Crystal record: Mg2Zn3 (R-3m)

Mg2Zn3 was built from Mg2In3 (R-3m) by replacing In by Zn.

The geometry is from PBEsol (420 eV cutoff) under symmetry constraints. Values from the hybrid HSE06 and the machine-learned potential PET-OMat-S follow a separate relaxation.

Computing times, on virtual CPUs of a shared AMD EPYC server
Method | k-points | One run
PBEsol | 13×13×13 | 42 s on 1 CPU
r2SCAN | 13×13×13 | 41 s on 1 CPU
HSE06 | 11×11×11 | 36 s on 12 CPUs
PET-OMat-S | n/a | under 1 s on 1 CPU
One run is the wall time to compute the 5-atom cell from scratch, at fixed geometry with those k-points, plus any analysis of its bands, orbitals and charges, which differs between methods.

PBEsol: This metal's shear constants change too much with the k-mesh or smearing to give. HSE06 tends to make a metal's bands too wide and its moments too large, so a GGA is often nearer to measurement. The density of states is a broadened average over interpolated bands, and can be 20% or more from the value at the Fermi level itself.

The crystal is trigonal (R-3m). Its primitive cell in POSCAR format:
Mg2Zn3
1.0
1.5072 2.6105 0
-1.5072 2.6105 0
0 -1.7403 10.9852
Mg Zn
2 3
Direct
0.402 0.402 0.2059
0.598 0.598 0.7941
0 0 0
0.1966 0.1966 0.5898
0.8034 0.8034 0.4102

Formation energy (eV/atom): PBEsol gives 0.045, HSE06 gives 0.031, PET-OMat-S gives 0.002
Volume per atom (Å³): PBEsol gives 17.29, HSE06 gives 18.21, PET-OMat-S gives 18.00
Bulk modulus (GPa): PBEsol gives 54, PET-OMat-S gives 48
Density of states at E_F (states/eV per atom): PBEsol gives 0.37, HSE06 gives 0.30
Highest phonon at Γ (cm⁻¹): PBEsol gives 246, HSE06 gives 235, PET-OMat-S gives 226

It has no band gap in PBEsol, and the states at the Fermi level are mainly Zn p and Mg p. It has none in HSE06 either.

At 0 K, PBEsol finds no imaginary vibration at the zone centre. In PBEsol it is unstable against its elements.